Relaxed structures: CuIn5Se8

Biaxial strain was applied to CuIn5Se8 in the (001) plane. Positive strain is tensile. The atoms and the rest of the lattice relaxed, so that the only stress is the imposed one.

CuIn5Se8 (P-42m), relaxed in PBEsol (GPAW):
{"group": "P-42m", "cell": {"a": 5.752, "c": 11.431}, "sites": [["Cu", "1b", 0.5, 0.5, 0.5], ["In", "1a", 0, 0, 0], ["In", "4m", 0, 0.5, 0.2623], ["Se", "4n", 0.2393, 0.2393, 0.6011], ["Se", "4n", 0.2772, 0.2772, 0.1144]]}

CuIn5Se8 (P-42m), -2% biaxial strain in the (001) plane, relaxed in PBEsol (GPAW):
{"group": "P-42m", "cell": {"a": 5.637, "c": 11.671}, "sites": [["Cu", "1b", 0.5, 0.5, 0.5], ["In", "1a", 0, 0, 0], ["In", "4m", 0, 0.5, 0.2622], ["Se", "4n", 0.2361, 0.2361, 0.6012], ["Se", "4n", 0.2804, 0.2804, 0.1146]]}

CuIn5Se8 (P-42m), -1% biaxial strain in the (001) plane, relaxed in PBEsol (GPAW):
{"group": "P-42m", "cell": {"a": 5.694, "c": 11.552}, "sites": [["Cu", "1b", 0.5, 0.5, 0.5], ["In", "1a", 0, 0, 0], ["In", "4m", 0, 0.5, 0.2623], ["Se", "4n", 0.2377, 0.2377, 0.6011], ["Se", "4n", 0.2788, 0.2788, 0.1145]]}

CuIn5Se8 (P-42m), +1% biaxial strain in the (001) plane, relaxed in PBEsol (GPAW):
{"group": "P-42m", "cell": {"a": 5.809, "c": 11.307}, "sites": [["Cu", "1b", 0.5, 0.5, 0.5], ["In", "1a", 0, 0, 0], ["In", "4m", 0, 0.5, 0.2624], ["Se", "4n", 0.2409, 0.2409, 0.601], ["Se", "4n", 0.2755, 0.2755, 0.1143]]}

CuIn5Se8 (P-42m), +2% biaxial strain in the (001) plane, relaxed in PBEsol (GPAW):
{"group": "P-42m", "cell": {"a": 5.867, "c": 11.18}, "sites": [["Cu", "1b", 0.5, 0.5, 0.5], ["In", "1a", 0, 0, 0], ["In", "4m", 0, 0.5, 0.2625], ["Se", "4n", 0.2425, 0.2425, 0.6009], ["Se", "4n", 0.2738, 0.2738, 0.1142]]}

CuIn5Se8 (P-42m), +2% biaxial strain in the (001) plane, other dimensions held, relaxed in PBEsol (GPAW):
{"group": "P-42m", "cell": {"a": 5.867, "c": 11.431}, "sites": [["Cu", "1b", 0.5, 0.5, 0.5], ["In", "1a", 0, 0, 0], ["In", "4m", 0, 0.5, 0.2624], ["Se", "4n", 0.2449, 0.2449, 0.6031], ["Se", "4n", 0.2716, 0.2716, 0.1161]]}
